Relaxed structures: TiO2

In TiO2, every Ti atom was replaced by Ge or Sn. Each began in the structure of TiO2, and the atoms and the lattice relaxed within its symmetry.

SnO2 (P6222), unstable to distortion according to a learned potential, relaxed in AM05 (Quantum ESPRESSO):
{"group": "P6_222", "cell": {"a": 5.994, "c": 6.586}, "sites": [["O", "6j", 0.1971, 0.3942, 0.5], ["Sn", "3c", 0, 0.5, "2/3"]]}

SnO2 (P6222), held on the lattice of TiO2, relaxed in r2SCAN (our DFT code):
{"group": "P6_222", "cell": {"a": 5.71, "c": 6.274}, "sites": [["O", "6j", 0.1816, 0.3632, 0.5], ["Sn", "3c", 0, 0.5, "2/3"]]}
